Relaxed structures: Mg4Au2Sn

One point defect at a time was put into Mg4Au2Sn: Mg vacancy (11-fold site); Sn vacancy; Mg-on-Au antisite. The perfect cell has 28 atoms. Its lattice was held, and the atoms relaxed.

A neutral Mg vacancy (11-fold site) in Mg4Au2Sn (R-3m), 28-atom cell, relaxed in r2SCAN:
{"group": "R3m", "cell": {"a": 9.269, "c": 23.564}, "sites": [["Au", "3a", 0, 0, 0.2622], ["Au", "3a", 0, 0, 0.7598], ["Au", "9b", 0.0032, 0.5016, 0.7458], ["Au", "9b", 0.1703, 0.3406, 0.5825], ["Mg", "3a", 0, 0, 0.0624], ["Mg", "3a", 0, 0, 0.3756], ["Mg", "3a", 0, 0, 0.8785], ["Mg", "9b", 0.0037, 0.5019, 0.9008], ["Mg", "9b", 0.012, 0.506, 0.1203], ["Mg", "9b", 0.0147, 0.5074, 0.6312], ["Mg", "9b", 0.0527, 0.5263, 0.3623], ["Sn", "3a", 0, 0, 0.5223], ["Sn", "9b", 0.1851, 0.3703, 0.8263]]}

A neutral Mg vacancy (11-fold site) in Mg4Au2Sn (R-3m), 28-atom cell, relaxed in PBEsol:
{"group": "R3m", "cell": {"a": 9.276, "c": 23.188}, "sites": [["Au", "3a", 0, 0, 0.2439], ["Au", "3a", 0, 0, 0.7429], ["Au", "9b", 0.0126, 0.5063, 0.2543], ["Au", "9b", 0.1686, 0.3372, 0.0849], ["Mg", "3a", 0, 0, 0.1272], ["Mg", "3a", 0, 0, 0.4428], ["Mg", "3a", 0, 0, 0.6246], ["Mg", "9b", 0.01, 0.505, 0.5893], ["Mg", "9b", 0.1683, 0.3367, 0.7146], ["Mg", "9b", 0.1754, 0.3508, 0.2016], ["Mg", "9b", 0.1923, 0.3847, 0.4722], ["Sn", "3a", 0, 0, 0.9868], ["Sn", "9b", 0.0553, 0.5277, 0.0041]]}

A neutral Mg vacancy (11-fold site) in Mg4Au2Sn (R-3m), 28-atom cell, relaxed in r2SCAN+SOC:
{"group": "R3m", "cell": {"a": 9.253, "c": 23.433}, "sites": [["Au", "3a", 0, 0, 0.2389], ["Au", "3a", 0, 0, 0.7396], ["Au", "9b", 0.0068, 0.5034, 0.2513], ["Au", "9b", 0.1689, 0.3378, 0.0868], ["Mg", "3a", 0, 0, 0.1247], ["Mg", "3a", 0, 0, 0.4398], ["Mg", "3a", 0, 0, 0.6209], ["Mg", "9b", 0.1684, 0.3369, 0.9318], ["Mg", "9b", 0.1726, 0.3453, 0.7131], ["Mg", "9b", 0.1738, 0.3476, 0.2019], ["Mg", "9b", 0.1935, 0.3871, 0.4713], ["Sn", "3a", 0, 0, 0.9768], ["Sn", "9b", 0.0392, 0.5196, 0.0074]]}

A neutral Sn vacancy in Mg4Au2Sn (R-3m), 28-atom cell, relaxed in r2SCAN:
{"group": "R-3m", "cell": {"a": 9.269, "c": 23.564}, "sites": [["Au", "6c", 0, 0, 0.2478], ["Au", "18h", 0.0029, 0.5014, 0.7538], ["Mg", "6c", 0, 0, 0.1285], ["Mg", "6c", 0, 0, 0.3915], ["Mg", "18h", 0.0053, 0.5027, 0.8695], ["Mg", "18h", 0.0208, 0.5104, 0.6189], ["Sn", "9e", 0, 0.5, 0]]}

A neutral Sn vacancy in Mg4Au2Sn (R-3m), 28-atom cell, relaxed in PBEsol:
{"group": "R-3m", "cell": {"a": 9.276, "c": 23.188}, "sites": [["Au", "6c", 0, 0, 0.2509], ["Au", "18h", 0.0014, 0.5007, 0.752], ["Mg", "6c", 0, 0, 0.1286], ["Mg", "6c", 0, 0, 0.3926], ["Mg", "18h", 0.007, 0.5035, 0.869], ["Mg", "18h", 0.0217, 0.5109, 0.6187], ["Sn", "9e", 0, 0.5, 0]]}

A neutral Sn vacancy in Mg4Au2Sn (R-3m), 28-atom cell, relaxed in r2SCAN+SOC:
{"group": "R-3m", "cell": {"a": 9.253, "c": 23.433}, "sites": [["Au", "6c", 0, 0, 0.2486], ["Au", "18h", 0.0023, 0.5012, 0.7533], ["Mg", "6c", 0, 0, 0.1285], ["Mg", "6c", 0, 0, 0.3923], ["Mg", "18h", 0.0057, 0.5029, 0.8692], ["Mg", "18h", 0.0216, 0.5108, 0.6189], ["Sn", "9e", 0, 0.5, 0]]}

A neutral Mg-on-Au antisite in Mg4Au2Sn (R-3m), 28-atom cell, relaxed in r2SCAN:
{"group": "R3m", "cell": {"a": 9.269, "c": 23.564}, "sites": [["Au", "3a", 0, 0, 0.2552], ["Au", "9b", 0.0049, 0.5025, 0.7417], ["Au", "9b", 0.0052, 0.5026, 0.2536], ["Mg", "3a", 0, 0, 0.1174], ["Mg", "3a", 0, 0, 0.3689], ["Mg", "3a", 0, 0, 0.6355], ["Mg", "3a", 0, 0, 0.7609], ["Mg", "3a", 0, 0, 0.9021], ["Mg", "9b", 0.0085, 0.5042, 0.8854], ["Mg", "9b", 0.0289, 0.5145, 0.1124], ["Mg", "9b", 0.171, 0.342, 0.9612], ["Mg", "9b", 0.1765, 0.3531, 0.6994], ["Sn", "3a", 0, 0, 0.5119], ["Sn", "9b", 0.0141, 0.5071, 0.4956]]}

A neutral Mg-on-Au antisite in Mg4Au2Sn (R-3m), 28-atom cell, relaxed in PBEsol:
{"group": "R3m", "cell": {"a": 9.276, "c": 23.188}, "sites": [["Au", "3a", 0, 0, 0.2476], ["Au", "9b", 0.1688, 0.3377, 0.5829], ["Au", "9b", 0.1698, 0.3396, 0.0881], ["Mg", "3a", 0, 0, 0.131], ["Mg", "3a", 0, 0, 0.38], ["Mg", "3a", 0, 0, 0.5898], ["Mg", "3a", 0, 0, 0.7398], ["Mg", "3a", 0, 0, 0.8661], ["Mg", "9b", 0.0139, 0.5069, 0.8708], ["Mg", "9b", 0.0234, 0.5117, 0.1346], ["Mg", "9b", 0.1699, 0.3398, 0.9482], ["Mg", "9b", 0.1786, 0.3572, 0.7239], ["Sn", "3a", 0, 0, 0.9922], ["Sn", "9b", 0.1761, 0.3521, 0.3361]]}

A neutral Mg-on-Au antisite in Mg4Au2Sn (R-3m), 28-atom cell, relaxed in r2SCAN+SOC:
{"group": "R3m", "cell": {"a": 9.253, "c": 23.433}, "sites": [["Au", "3a", 0, 0, 0.2453], ["Au", "9b", 0.1692, 0.3385, 0.5807], ["Au", "9b", 0.1694, 0.3388, 0.0907], ["Mg", "3a", 0, 0, 0.1312], ["Mg", "3a", 0, 0, 0.3822], ["Mg", "3a", 0, 0, 0.5962], ["Mg", "3a", 0, 0, 0.7392], ["Mg", "3a", 0, 0, 0.8646], ["Mg", "9b", 0.01, 0.505, 0.8718], ["Mg", "9b", 0.0213, 0.5106, 0.1343], ["Mg", "9b", 0.1709, 0.3418, 0.9476], ["Mg", "9b", 0.181, 0.3619, 0.7218], ["Sn", "3a", 0, 0, 0.9884], ["Sn", "9b", 0.1742, 0.3484, 0.3375]]}
